Trigonal Sr4Au4AsPBi2 from first principles

This crystal was derived from Sr2Ag2PBi (P3m1) by making a 1 + 1 superlattice of P and As (0001) planes, then replacing Ag by Au.

How was it computed?
Structure relaxed by r2SCAN in the program VASP. Relaxed separately: PBEsol (GPAW) and the machine-learned potential PET-MAD-S 1.6.

Computing times, on virtual CPUs of a shared AMD EPYC server
Method | k-points | One run
r2SCAN (VASP) | 6×6×2 | not given
r2SCAN (GPAW) | 6×6×2 | 11 min on 8 CPUs
PBEsol (GPAW) | 6×6×2 | 2.8 min on 4 CPUs
TASK (GPAW) | 6×6×2 | 10 min on 6 CPUs
PET-MAD-S 1.6 | n/a | under 1 s on 1 CPU
One run is the wall time to compute the 12-atom cell from scratch, at fixed geometry with those k-points, plus any analysis of its bands, orbitals and charges, which differs between methods.

The formation energy's elemental references include orthorhombic P.

Where are the atoms?
data_Sr4Au4AsPBi2
_symmetry_space_group_name_H-M 'P3m1'
_symmetry_Int_Tables_number 156
_cell_length_a 4.663
_cell_length_b 4.663
_cell_length_c 17.32
_cell_angle_alpha 90
_cell_angle_beta 90
_cell_angle_gamma 120
loop_
_atom_site_label
_atom_site_fract_x
_atom_site_fract_y
_atom_site_fract_z
As1 0.3333 0.6667 0.1183
P1 0.3333 0.6667 0.6181
Sr1 0 0 0.9994
Sr2 0 0 0.5025
Sr3 0 0 0.237
Sr4 0 0 0.7339
Au1 0.6667 0.3333 0.1166
Au2 0.6667 0.3333 0.6169
Au3 0.3333 0.6667 0.3602
Au4 0.3333 0.6667 0.8595
Bi1 0.6667 0.3333 0.374
Bi2 0.6667 0.3333 0.8703

What does the calculation predict?
Method | Formation energy (eV/atom) | Volume per atom (Å³) | Bulk modulus (GPa)
r2SCAN | −0.895 | 27.18 | n/a
PBEsol | −0.787 | 26.33 | n/a
PET-MAD-S 1.6 | −0.899 | 27.10 | 50

It has no band gap in r2SCAN.

What is known of its stability?
At 0 K, PET-MAD-S 1.6 finds no imaginary vibration in a supercell of 48 atoms.